CdSbO2Cl (C2/m)

This crystal was built from CdSbS2Cl (C2/m) by replacing S by O.

We optimised the atoms and lattice with plane-wave HSE06, keeping the symmetry. For comparison we relaxed it with r2SCAN and the machine-learned potential MACE-MPA-0.

Computing times, on virtual CPUs of a shared AMD EPYC server
Method | k-points | One run
HSE06 | 4×4×2 | 1.9 min on 1 CPU
r2SCAN | 8×8×3 | 1.7 min on 1 CPU
r2SCAN+D3(BJ)-ATM | 8×8×3 | 53 s on 1 CPU
MACE-MPA-0 | n/a | under 1 s on 1 CPU
One run is the wall time to compute the 10-atom cell from scratch, at fixed geometry with those k-points, plus any analysis of its bands, orbitals and charges, which differs between methods. Semilocal runs correct the energies, forces and stresses of HSE06 for a coarse k-mesh, and a single run's time leaves them out.

Spin-orbit coupling is left out of the properties listed below, though the crystal holds Sb. The HSE06 k-mesh is coarse, which can put its gap about 0.05 eV off.

The crystal is monoclinic (C2/m). Its primitive cell in JSON:
{"lattice_angstrom": [[6.0092, -1.7415, 0.3093], [6.0092, 1.7415, 0.3093], [0.4413, 0.0, 8.812]], "species": ["O", "O", "O", "O", "Cl", "Cl", "Cd", "Cd", "Sb", "Sb"], "fractional": [[0.0961, 0.0961, 0.741], [0.9039, 0.9039, 0.259], [0.3722, 0.3722, 0.5046], [0.6278, 0.6278, 0.4954], [0.3669, 0.3669, 0.9156], [0.6331, 0.6331, 0.0844], [0.0, 0.0, 0.0], [0.0, 0.0, 0.5], [0.3106, 0.3106, 0.3105], [0.6894, 0.6894, 0.6895]]}

At 0 K, PBEsol in a DFT program finds it unstable against strain.

Property | Method and value
Band gap (eV) | HSE06 gives 3.15, r2SCAN gives 2.29
Formation energy (eV/atom) | HSE06 gives −1.136, r2SCAN gives −1.290, MACE-MPA-0 gives −1.284
Volume per atom (Å³) | HSE06 gives 18.40, r2SCAN gives 17.74, MACE-MPA-0 gives 18.28
Harmonic-mean electron mass (m_e) | r2SCAN gives 0.585
Highest TO phonon at Γ (cm⁻¹) | MACE-MPA-0 gives 562

In HSE06 the gap is indirect.